Relaxed structures: AgBiF5

In AgBiF5, one Ag atom in 4 was replaced by Cu, Au or Hg. All runs used one cell of 28 atoms, in which the atoms and the lattice relaxed.

AgBiF5 (C2/c), relaxed in PBEsol:
{"group": "C2/c", "cell": {"a": 9.221, "b": 7.64, "c": 7.529, "beta": 112.63}, "sites": [["Ag", "4a", 0, 0, 0], ["Bi", "4e", 0, 0.448, 0.75], ["F", "4e", 0, 0.1284, 0.75], ["F", "8f", 0.0065, 0.3359, 0.4513], ["F", "8f", 0.2421, 0.0359, 0.1301]]}

AgBiF5 (C2/c), relaxed in r2SCAN:
{"group": "C2/c", "cell": {"a": 9.262, "b": 7.615, "c": 7.568, "beta": 112.75}, "sites": [["Ag", "4a", 0, 0, 0], ["Bi", "4e", 0, 0.4489, 0.75], ["F", "4e", 0, 0.1267, 0.75], ["F", "8f", 0.0057, 0.3356, 0.4492], ["F", "8f", 0.2429, 0.0338, 0.1303]]}

AgBiF5 (C2/c), relaxed in HSE06:
{"group": "C2/c", "cell": {"a": 9.346, "b": 7.748, "c": 7.679, "beta": 113.65}, "sites": [["Ag", "4a", 0, 0, 0], ["Bi", "4e", 0, 0.4534, 0.75], ["F", "4e", 0, 0.1025, 0.75], ["F", "8f", 0.0049, 0.3421, 0.442], ["F", "8f", 0.2426, 0.0275, 0.1279]]}

AgBiF5 (C2/c), relaxed in HISS:
{"group": "C2/c", "cell": {"a": 9.332, "b": 7.672, "c": 7.709, "beta": 113.89}, "sites": [["Ag", "4a", 0, 0, 0], ["Bi", "4e", 0, 0.4554, 0.75], ["F", "4e", 0, 0.0924, 0.75], ["F", "8f", 0.0019, 0.3413, 0.438], ["F", "8f", 0.2435, 0.0178, 0.1253]]}

Cu substituting for Ag in AgBiF5 (C2/c), 1 in 4, spin-polarized, relaxed in PBEsol:
{"group": "P-1", "cell": {"a": 7.56, "b": 7.97, "c": 9.151, "alpha": 77.83, "beta": 89.64, "gamma": 62.82}, "sites": [["Ag", "1c", 0, 0.5, 0], ["Ag", "2i", 0.2502, 0.9865, 0.2491], ["Bi", "2i", 0.1813, 0.2523, 0.6207], ["Bi", "2i", 0.3285, 0.7441, 0.8659], ["Cu", "1h", 0.5, 0.5, 0.5], ["F", "2i", 0.0023, 0.2449, 0.1228], ["F", "2i", 0.0652, 0.0481, 0.7182], ["F", "2i", 0.1077, 0.3748, 0.8203], ["F", "2i", 0.1383, 0.5572, 0.4654], ["F", "2i", 0.2236, 0.1224, 0.4253], ["F", "2i", 0.2807, 0.8574, 0.0669], ["F", "2i", 0.358, 0.4507, 0.0323], ["F", "2i", 0.4196, 0.6206, 0.6588], ["F", "2i", 0.4422, 0.9565, 0.7777], ["F", "2i", 0.4957, 0.7268, 0.381]]}

Cu substituting for Ag in AgBiF5 (C2/c), 1 in 4, spin-polarized, relaxed in HSE06:
{"group": "P-1", "cell": {"a": 7.68, "b": 8.009, "c": 9.223, "alpha": 101.34, "beta": 90.28, "gamma": 117.51}, "sites": [["Ag", "1h", 0.5, 0.5, 0.5], ["Ag", "2i", 0.2499, 0.9867, 0.2513], ["Bi", "2i", 0.1672, 0.7435, 0.6345], ["Bi", "2i", 0.3233, 0.2516, 0.879], ["Cu", "1c", 0, 0.5, 0], ["F", "2i", 0.0133, 0.7331, 0.1177], ["F", "2i", 0.0562, 0.9449, 0.7232], ["F", "2i", 0.0743, 0.6167, 0.8373], ["F", "2i", 0.1363, 0.4469, 0.4632], ["F", "2i", 0.2029, 0.8597, 0.4321], ["F", "2i", 0.2956, 0.1204, 0.0752], ["F", "2i", 0.3679, 0.5607, 0.0355], ["F", "2i", 0.401, 0.3795, 0.6817], ["F", "2i", 0.4351, 0.0562, 0.78], ["F", "2i", 0.4872, 0.2405, 0.3813]]}

Cu substituting for Ag in AgBiF5 (C2/c), 1 in 4, spin-polarized, relaxed in HISS:
{"group": "P-1", "cell": {"a": 7.581, "b": 7.96, "c": 9.199, "alpha": 100.87, "beta": 90.79, "gamma": 117.03}, "sites": [["Ag", "1h", 0.5, 0.5, 0.5], ["Ag", "2i", 0.2495, 0.9858, 0.2527], ["Bi", "2i", 0.1659, 0.7428, 0.6359], ["Bi", "2i", 0.3243, 0.2514, 0.8797], ["Cu", "1c", 0, 0.5, 0], ["F", "2i", 0.016, 0.732, 0.1204], ["F", "2i", 0.0537, 0.9432, 0.7233], ["F", "2i", 0.0577, 0.6158, 0.8362], ["F", "2i", 0.1367, 0.445, 0.4652], ["F", "2i", 0.1944, 0.861, 0.4355], ["F", "2i", 0.303, 0.1157, 0.0735], ["F", "2i", 0.3677, 0.5641, 0.0304], ["F", "2i", 0.4126, 0.3861, 0.6861], ["F", "2i", 0.4374, 0.0584, 0.7779], ["F", "2i", 0.483, 0.2392, 0.3837]]}

Au substituting for Ag in AgBiF5 (C2/c), 1 in 4, relaxed in PBEsol:
{"group": "P-1", "cell": {"a": 7.801, "b": 8.024, "c": 9.255, "alpha": 102.66, "beta": 90.56, "gamma": 116.41}, "sites": [["Ag", "1h", 0.5, 0.5, 0.5], ["Ag", "2i", 0.254, 0.0054, 0.2512], ["Au", "1c", 0, 0.5, 0], ["Bi", "2i", 0.1751, 0.748, 0.6217], ["Bi", "2i", 0.3287, 0.2526, 0.8725], ["F", "2i", 0.0044, 0.2633, 0.8897], ["F", "2i", 0.0646, 0.9576, 0.7217], ["F", "2i", 0.104, 0.6204, 0.8379], ["F", "2i", 0.1342, 0.4484, 0.464], ["F", "2i", 0.2058, 0.8535, 0.4286], ["F", "2i", 0.2895, 0.1358, 0.0661], ["F", "2i", 0.3701, 0.5568, 0.0357], ["F", "2i", 0.3984, 0.3791, 0.6744], ["F", "2i", 0.4379, 0.0499, 0.7725], ["F", "2i", 0.4855, 0.7452, 0.6114]]}

Hg substituting for Ag in AgBiF5 (C2/c), 1 in 4, relaxed in PBEsol:
{"group": "P-1", "cell": {"a": 7.618, "b": 8.106, "c": 9.305, "alpha": 102.07, "beta": 90.07, "gamma": 117.17}, "sites": [["Ag", "1c", 0, 0.5, 0], ["Ag", "2i", 0.2449, 0.9948, 0.2511], ["Bi", "2i", 0.0825, 0.7543, 0.6284], ["Bi", "2i", 0.4285, 0.2479, 0.8805], ["F", "2i", 0.0382, 0.6347, 0.8242], ["F", "2i", 0.1174, 0.0492, 0.7791], ["F", "2i", 0.1537, 0.8714, 0.4301], ["F", "2i", 0.1927, 0.5434, 0.5289], ["F", "2i", 0.2276, 0.2399, 0.3682], ["F", "2i", 0.2472, 0.7454, 0.1287], ["F", "2i", 0.3123, 0.4516, 0.9675], ["F", "2i", 0.3436, 0.1229, 0.0748], ["F", "2i", 0.3962, 0.9508, 0.7209], ["F", "2i", 0.4708, 0.3644, 0.6812], ["Hg", "1h", 0.5, 0.5, 0.5]]}

Hg substituting for Ag in AgBiF5 (C2/c), 1 in 4, relaxed in r2SCAN:
{"group": "P-1", "cell": {"a": 7.594, "b": 8.105, "c": 9.351, "alpha": 101.77, "beta": 90.56, "gamma": 116.82}, "sites": [["Ag", "1c", 0, 0.5, 0], ["Ag", "2i", 0.2443, 0.995, 0.2518], ["Bi", "2i", 0.0842, 0.7547, 0.6286], ["Bi", "2i", 0.4276, 0.2474, 0.881], ["F", "2i", 0.0446, 0.6381, 0.8249], ["F", "2i", 0.119, 0.051, 0.7781], ["F", "2i", 0.1567, 0.8744, 0.4322], ["F", "2i", 0.1954, 0.5461, 0.5303], ["F", "2i", 0.2297, 0.2425, 0.3671], ["F", "2i", 0.2434, 0.7438, 0.132], ["F", "2i", 0.3105, 0.4483, 0.9669], ["F", "2i", 0.3384, 0.1198, 0.0738], ["F", "2i", 0.3959, 0.9481, 0.7208], ["F", "2i", 0.4664, 0.3629, 0.683], ["Hg", "1h", 0.5, 0.5, 0.5]]}

Hg substituting for Ag in AgBiF5 (C2/c), 1 in 4, relaxed in HSE06:
{"group": "P-1", "cell": {"a": 7.706, "b": 8.144, "c": 9.397, "alpha": 101.26, "beta": 90.28, "gamma": 117.09}, "sites": [["Ag", "1c", 0, 0.5, 0], ["Ag", "2i", 0.246, 0.9991, 0.2515], ["Bi", "2i", 0.0873, 0.754, 0.6275], ["Bi", "2i", 0.424, 0.247, 0.8795], ["F", "2i", 0.0473, 0.6327, 0.821], ["F", "2i", 0.1277, 0.0564, 0.7841], ["F", "2i", 0.1661, 0.879, 0.432], ["F", "2i", 0.1935, 0.5514, 0.5302], ["F", "2i", 0.2212, 0.748, 0.1294], ["F", "2i", 0.2318, 0.2415, 0.3653], ["F", "2i", 0.3114, 0.4393, 0.9675], ["F", "2i", 0.3386, 0.1229, 0.073], ["F", "2i", 0.3893, 0.943, 0.7191], ["F", "2i", 0.4563, 0.3656, 0.6822], ["Hg", "1h", 0.5, 0.5, 0.5]]}
